Relaxed structures: Al2SbAs

Biaxial strain was applied to Al2SbAs in the (0001) plane. Positive strain is tensile. Indices refer to the conventional cell of the ordered crystal (R3m). On the cubic axes of the simpler crystal in which Sb and As aren't told apart, (0001) is of the type {111}. The atoms and the rest of the lattice relaxed, so that the only stress is the imposed one.

Al2SbAs (R3m), -2.4% biaxial strain in the (0001) plane, relaxed in PBE (VASP):
{"group": "R3m", "cell": {"a": 4.129, "c": 21.025}, "sites": [["Al", "3a", 0, 0, 0.0044], ["Al", "3a", 0, 0, 0.4934], ["As", "3a", 0, 0, 0.3753], ["Sb", "3a", 0, 0, 0.8768]]}

Al2SbAs (R3m), -2.4% biaxial strain in the (0001) plane, other dimensions held, relaxed in PBE (VASP):
{"group": "R3m", "cell": {"a": 4.129, "c": 20.767}, "sites": [["Al", "3a", 0, 0, 0.5064], ["Al", "3a", 0, 0, 0.9952], ["As", "3a", 0, 0, 0.625], ["Sb", "3a", 0, 0, 0.1234]]}
